Relaxed structures: VSn3O8

In VSn3O8, a fraction x of the Sn atoms was replaced by Nb. Every composition used one cell of 12 atoms with 3 of these sites, and the atoms and the lattice relaxed.

VSn3O8 (Immm), spin-polarized, relaxed in r2SCAN (VASP):
{"group": "Immm", "cell": {"a": 6.318, "b": 6.625, "c": 6.637}, "sites": [["O", "4g", 0, 0.2046, 0], ["O", "4h", 0, 0.3039, 0.5], ["O", "8m", 0.2382, 0.5, 0.1893], ["Sn", "2c", 0, 0, 0.5], ["Sn", "4e", 0.2495, 0.5, 0.5], ["V", "2d", 0, 0.5, 0]]}

VSn3O8 (Immm), spin-polarized, relaxed in PBEsol (VASP):
{"group": "Immm", "cell": {"a": 6.323, "b": 6.636, "c": 6.638}, "sites": [["O", "4g", 0, 0.2048, 0], ["O", "4h", 0, 0.304, 0.5], ["O", "8m", 0.2357, 0.5, 0.188], ["Sn", "2c", 0, 0, 0.5], ["Sn", "4e", 0.2499, 0.5, 0.5], ["V", "2d", 0, 0.5, 0]]}

VSn3O8 (Immm), spin-polarized, relaxed in LDA (SIESTA):
{"group": "Immm", "cell": {"a": 6.345, "b": 6.598, "c": 6.603}, "sites": [["O", "4i", 0, 0, 0.2054], ["O", "4j", 0, 0.5, 0.3044], ["O", "8n", 0.2327, 0.1865, 0.5], ["Sn", "2d", 0, 0.5, 0], ["Sn", "4e", 0.2494, 0, 0], ["V", "2c", 0, 0, 0.5]]}

NbVSn2O8 (Immm), spin-polarized, relaxed in PBEsol (VASP):
{"group": "Immm", "cell": {"a": 6.207, "b": 6.664, "c": 6.734}, "sites": [["Nb", "2c", 0, 0, 0.5], ["O", "4g", 0, 0.2075, 0], ["O", "4h", 0, 0.3009, 0.5], ["O", "8m", 0.2432, 0, 0.3091], ["Sn", "4e", 0.2464, 0, 0], ["V", "2d", 0, 0.5, 0]]}

NbVSn2O8 (Immm), spin-polarized, relaxed in LDA (SIESTA):
{"group": "Immm", "cell": {"a": 6.211, "b": 6.629, "c": 6.685}, "sites": [["Nb", "2c", 0, 0, 0.5], ["O", "4g", 0, 0.2095, 0], ["O", "4h", 0, 0.2996, 0.5], ["O", "8m", 0.2469, 0, 0.3109], ["Sn", "4e", 0.2466, 0, 0], ["V", "2d", 0, 0.5, 0]]}

Nb2VSnO8 (Imm2), spin-polarized, relaxed in PBEsol (VASP):
{"group": "Imm2", "cell": {"a": 6.678, "b": 6.698, "c": 6.177}, "sites": [["Nb", "2a", 0, 0, 0.9909], ["Nb", "2b", 0, 0.5, 0.7468], ["O", "4c", 0.1986, 0, 0.2431], ["O", "4c", 0.2039, 0, 0.7637], ["O", "4d", 0, 0.3023, 0.9958], ["O", "4d", 0, 0.3081, 0.5046], ["Sn", "2a", 0, 0, 0.5019], ["V", "2b", 0, 0.5, 0.246]]}

Nb2VSnO8 (Imm2), spin-polarized, relaxed in LDA (SIESTA):
{"group": "Imm2", "cell": {"a": 6.626, "b": 6.647, "c": 6.18}, "sites": [["Nb", "2a", 0, 0, 0.9918], ["Nb", "2b", 0, 0.5, 0.7469], ["O", "4c", 0.1993, 0, 0.2407], ["O", "4c", 0.2064, 0, 0.7654], ["O", "4d", 0, 0.3036, 0.9997], ["O", "4d", 0, 0.3111, 0.501], ["Sn", "2a", 0, 0, 0.5021], ["V", "2b", 0, 0.5, 0.2458]]}

Nb3VO8 (Immm), spin-polarized, unstable to distortion according to a learned potential, relaxed in PBEsol (VASP) (doubtful):
{"group": "Immm", "cell": {"a": 5.879, "b": 6.74, "c": 6.808}, "sites": [["Nb", "2d", 0, 0.5, 0], ["Nb", "4e", 0.2408, 0, 0], ["O", "4i", 0, 0, 0.2109], ["O", "4j", 0, 0.5, 0.2941], ["O", "8n", 0.2496, 0.2977, 0], ["V", "2c", 0, 0, 0.5]]}

Nb3VO8 (Immm), spin-polarized, unstable to distortion according to a learned potential, relaxed in LDA (SIESTA) (doubtful):
{"group": "Immm", "cell": {"a": 5.812, "b": 6.699, "c": 6.772}, "sites": [["Nb", "2d", 0, 0.5, 0], ["Nb", "4e", 0.2407, 0, 0], ["O", "4i", 0, 0, 0.2141], ["O", "4j", 0, 0.5, 0.2926], ["O", "8n", 0.2445, 0.202, 0.5], ["V", "2c", 0, 0, 0.5]]}
